Relaxed structures: VS

In VS, every S atom was replaced by P or Se. Each began in the structure of VS, and the atoms and the lattice relaxed within its symmetry.

VS (P63/mmc), unstable to distortion according to a learned potential, relaxed in PBE (VASP):
{"group": "P6_3/mmc", "cell": {"a": 3.169, "c": 6.12}, "sites": [["S", "2d", "1/3", "2/3", 0.75], ["V", "2a", 0, 0, 0]]}

VSe (P63/mmc), spin-polarized, not the ground state, relaxed in LDA (CP2K):
{"group": "P6_3/mmc", "cell": {"a": 3.586, "c": 5.759}, "sites": [["Se", "2d", "1/3", "2/3", 0.75], ["V", "2a", 0, 0, 0]]}

VSe (P63/mmc), held on the lattice of VS, relaxed in PBE (VASP):
{"group": "P6_3/mmc", "cell": {"a": 3.169, "c": 6.12}, "sites": [["Se", "2d", "1/3", "2/3", 0.75], ["V", "2a", 0, 0, 0]]}

VSe (P63/mmc), held on the lattice of VS, relaxed in LDA (CP2K):
{"group": "P6_3/mmc", "cell": {"a": 3.102, "c": 6.004}, "sites": [["Se", "2d", "1/3", "2/3", 0.75], ["V", "2a", 0, 0, 0]]}
